Relaxed structures: Cs2BrI

In Cs2BrI, every Cs atom was replaced by K or Rb. Each began in the structure of Cs2BrI, and the atoms and the lattice relaxed within its symmetry.

Rb2BrI (P4/mmm), held on the lattice of Cs2BrI, relaxed in PBE (VASP):
{"group": "P4/mmm", "cell": {"a": 4.531, "c": 9.08}, "sites": [["Br", "1d", 0.5, 0.5, 0.5], ["I", "1c", 0.5, 0.5, 0], ["Rb", "2g", 0, 0, 0.2601]]}
